Crystal record: Cd2Mn3SSe4 (R3m)

Cd2Mn3SSe4 was modelled from Cd2Zn3SSe4 (R3m; itself made from ZnSe by substitution) by replacing Zn by Mn.

The DFT code relaxed the cell in r2SCAN, with the DFT code's soft PAW datasets, plane waves to 500 eV, Gaussian smearing of 0.1 eV. That geometry also served for the hybrid HSE06. A copy was also relaxed with PBEsol.

Computing times, on virtual CPUs of a shared AMD EPYC server
Method | k-points | One run
r2SCAN | 9×9×9 | 4.2 min on 8 CPUs
PBEsol | 9×9×9 | 4.9 min on 2 CPUs
r2SCAN+rVV10 | 9×9×9 | 2 min on 4 CPUs
HSE06 | 5×5×5 | 96 s on 12 CPUs
PBEsol+DMFT (w2dynamics) | 10×10×10 | not given
One run is the wall time to compute the 10-atom cell from scratch, at fixed geometry with those k-points, plus any analysis of its bands, orbitals and charges, which differs between methods. DMFT's k-points and times are for primitive cells, which can have fewer atoms, and one run covers its bands and all the iterations of its loop.

The formation energy's elemental references include antiferromagnetic fcc Mn and the S8 molecule. Bulk Cd2Mn3SSe4 was computed with parallel spins. At its relaxed geometry under PBEsol, the lower of two antiparallel starts ends about 170 meV per magnetic atom lower, so the moment, gap and stability given are not the ground state's.

data_Cd2Mn3SSe4
_symmetry_space_group_name_H-M 'R3m'
_symmetry_Int_Tables_number 160
_cell_length_a 4.211
_cell_length_b 4.211
_cell_length_c 51.296
_cell_angle_alpha 90
_cell_angle_beta 90
_cell_angle_gamma 120
loop_
_atom_site_label
_atom_site_fract_x
_atom_site_fract_y
_atom_site_fract_z
S1 0 0 0.7517
Mn1 0 0 0.0015
Mn2 0 0 0.7987
Mn3 0 0 0.1982
Se1 0 0 0.3505
Se2 0 0 0.1484
Se3 0 0 0.5475
Se4 0 0 0.9521
Cd1 0 0 0.4023
Cd2 0 0 0.5991

Property | r2SCAN | HSE06 | PBEsol
Band gap (eV) | 0.65 | 1.38 | 0.00
Formation energy (eV/atom) | −0.862 | n/a | −0.356
Spin moment per atom (μB) | 1.50 | 1.50 | 1.50
Volume per atom (Å³) | 26.25 | n/a | 25.27
Highest TO phonon at Γ (cm⁻¹) | 309 | n/a | 309

In r2SCAN the valence edge is mainly Se p and Mn d; the conduction edge is mainly Cd s, Mn s and Se s. Dynamical mean-field theory (PBEsol+DMFT in w2dynamics; U = 6 eV and J = 0.76 eV on Mn d; a static U of 3 eV on S p and 3 eV on Se p) describes the paramagnet at 600 K. Such results depend on U and J, and a gap is typically 0.6 eV off. The paramagnet is an insulator, whose gap is set by a wide band with few states. It has a gap of about 1.5 eV and unscreened d moments of up to 4.8 μB.

At 0 K, r2SCAN finds no imaginary vibration at the zone centre.